Mg2NbO3 (C2/m)

Mg2NbO3 was derived from Mg2VO3 (Immm) by replacing V by Nb.

The geometry is from r2SCAN (our DFT code, 500 eV cutoff) under symmetry constraints. Values from the hybrid HSE06 (our DFT code) and the machine-learned potential PET-OMat-S follow a separate relaxation.

Computing times, on virtual CPUs of a shared AMD EPYC server
Method | k-points | One run
r2SCAN (our DFT code) | 8×8×7 | 83 s on 1 CPU
LAK (VASP) | 8×8×7 | not given
MGGAC (VASP) | 8×8×7 | not given
HSE06 (our DFT code) | 8×8×7 | 77 s on 8 CPUs
PET-OMat-S | n/a | under 1 s on 1 CPU
PBEsol+DMFT (w2dynamics) | 12×12×12 | not given
One run is the wall time to compute the 12-atom cell from scratch, at fixed geometry with those k-points, plus any analysis of its bands, orbitals and charges, which differs between methods. DMFT's k-points and times are for primitive cells, which can have fewer atoms, and one run covers its bands and all the iterations of its loop.

To within 0.02 Å, the relaxed crystal has the higher symmetry Immm. A machine-learned potential finds that this structure, once disturbed, distorts and gains at least 29 meV per atom. In a test of crystals so near a higher symmetry, about one in twenty had stopped over 1 meV per atom short of its minimum. HSE06 tends to make a metal's bands too wide and its moments too large, so a GGA is often nearer to measurement. The density of states is a broadened average over interpolated bands, and can be 20% or more from the value at the Fermi level itself.

Monoclinic, C2/m (No. 12), with a = 5.234 Å, b = 9.506 Å, c = 2.885 Å, β = 123.4°
O 2d (0, 1/2, 1/2), 4h (0, 0.185, 1/2)
Mg 4g (0, 0.335, 0)
Nb 2a (0, 0, 0)

Property | Method and value
Formation energy (eV/atom) | r2SCAN gives −2.329, HSE06 gives −2.147
Volume per atom (Å³) | r2SCAN gives 9.98, HSE06 gives 9.87, PET-OMat-S gives 10.40
Density of states within 0.4 eV of E_F (states/eV per atom) | r2SCAN gives 0.33, HSE06 gives 0.25

It has no band gap in r2SCAN, and the states at the Fermi level are mainly Nb d. It has none in HSE06 either. Dynamical mean-field theory (PBEsol+DMFT in w2dynamics; U = 3.1 eV and J = 0.48 eV on Nb d; a static U of 8 eV on O p) describes the paramagnet at 600 K. Such results depend on U and J, and some true Mott insulators stay metals. The paramagnet is a metal whose quasiparticles are damped, so its mass enhancement is rough. It has a mass enhancement of 3.1 and unscreened d moments of up to 1.0 μB.

At 0 K, r2SCAN finds it unstable, with imaginary vibration at the zone centre (down to 314i cm⁻¹).